Crystal record: Ag5Au2SnSb (Imm2)

Ag5Au2SnSb was derived from In5Au2SnSb (Imm2; itself made from AuIn2 by substitution) by replacing In by Ag.

The geometry is from PBEsol (VASP, 450 eV cutoff) under symmetry constraints. Values from the machine-learned potential PET-OMat-S and r2SCAN (VASP) follow a separate relaxation.

Computing times, on virtual CPUs of a shared Intel Xeon server
Method | k-points | One run
PBEsol (VASP) | 6×6×6 | 3.4 min on 1 CPU
OFR2 (VASP) | 6×6×6 | 2.8 min on 2 CPUs
r2SCAN (VASP) | 6×6×6 | 4.3 min on 2 CPUs
PET-OMat-S | n/a | under 1 s on 1 CPU
One run is the wall time to compute the 9-atom cell from scratch, at fixed geometry with those k-points, plus any analysis of its bands, orbitals and charges, which differs between methods.

The cell's proportions changed by 91% as it relaxed. A machine-learned potential finds that this structure, once disturbed, distorts and gains at least 46 meV per atom. The density of states is a broadened average over interpolated bands, and can be 20% or more from the value at the Fermi level itself. A review of the runs doubts the volume per atom and density of states from r2SCAN (VASP), as this method may have relaxed the cell to another structure than the given one.

data_Ag5Au2SnSb
_symmetry_space_group_name_H-M 'Imm2'
_symmetry_Int_Tables_number 44
_cell_length_a 4.813
_cell_length_b 8.744
_cell_length_c 8.193
_cell_angle_alpha 90
_cell_angle_beta 90
_cell_angle_gamma 90
loop_
_atom_site_label
_atom_site_fract_x
_atom_site_fract_y
_atom_site_fract_z
Ag1 0.5 0 0.2071
Ag2 0 0.1662 0.321
Ag3 0 0.1767 0.6785
Sn1 0 0.5 0.2848
Sb1 0 0 0.016
Au1 0 0.3263 0.9965

Method | Formation energy (eV/atom) | Volume per atom (Å³) | Density of states at E_F (states/eV per atom)
PBEsol | 0.039 | 19.16 | 0.27
PET-OMat-S | 0.032 | 20.43 | n/a
r2SCAN | 0.061 | 20.75 | 0.33

It has no band gap in PBEsol.

At 0 K, PET-OMat-S finds almost no stiffness against one strain. In PBEsol it is unstable against its elements.